Crystal record: SrBi2SnO6 (R3)

The starting structure is a calculated one from the Alexandria database (agm004949129).

How was it computed?
The geometry is from HSE06 (our DFT code, 420 eV cutoff) under symmetry constraints. Values from r2SCAN (our DFT code) and the hybrid B3LYP+SOC (our DFT code) follow a separate relaxation.

Computing times, on virtual CPUs of a shared AMD EPYC server
Method | k-points | One run
HSE06 (our DFT code) | 5×5×5 | 2.1 min on 2 CPUs
r2SCAN (our DFT code) | 5×5×5 | 54 s on 1 CPU
MS0 (VASP) | 5×5×5 | not given
r2SCAN+D3(BJ) (our DFT code) | 5×5×5 | 32 s on 1 CPU
B3LYP+SOC (our DFT code) | 3×3×3 | 3.1 min on 4 CPUs
G0W0@r2SCAN (VASP) | 3×3×3 | not given
evGW0@r2SCAN (VASP) | 3×3×3 | not given
One run is the wall time to compute the 10-atom cell from scratch, at fixed geometry with those k-points, plus any analysis of its bands, orbitals and charges, which differs between methods. Semilocal runs correct the energies, forces and stresses of B3LYP+SOC (our DFT code) for a coarse k-mesh, and a single run's time leaves them out.

The B3LYP+SOC k-mesh misses a band edge, which was reached by a step of 0.21 eV along the r2SCAN bands. B3LYP is a global hybrid with parameters that were fitted to molecules.

Where are the atoms?
The crystal is trigonal (R3). Its primitive cell in POSCAR format:
SrBi2SnO6
1.0
3.0002 1.7322 5.0776
-3.0002 1.7322 5.0776
0 -3.4644 5.0776
O Sr Sn Bi
6 1 1 2
Direct
0.6248 0.8047 0.2052
0.8047 0.2052 0.6248
0.2052 0.6248 0.8047
0.3804 0.1358 0.6454
0.1358 0.6454 0.3804
0.6454 0.3804 0.1358
0.0009 0.0009 0.0009
0.486 0.486 0.486
0.7842 0.7842 0.7842
0.2844 0.2844 0.2844

What does the calculation predict?
Property | HSE06 | r2SCAN | B3LYP+SOC
Band gap (eV) | 4.19 | 3.38 | 4.05
Formation energy (eV/atom) | −1.609 | −1.796 | n/a
Volume per atom (Å³) | 15.83 | 15.63 | 17.14
Bulk modulus (GPa) | n/a | n/a | 33
Harmonic-mean electron mass (m_e) | n/a | 1.188 | n/a

The self-consistent evGW0@r2SCAN in the program VASP gives a band gap of 4.39 eV. PBEsol in our DFT code disagrees on the bulk modulus, giving 91 GPa.

What is known of its stability?
At 0 K, HSE06 finds no imaginary vibration at the zone centre, though the machine-learned potential MACE-MPA-0+D3(BJ) finds it unstable against strain.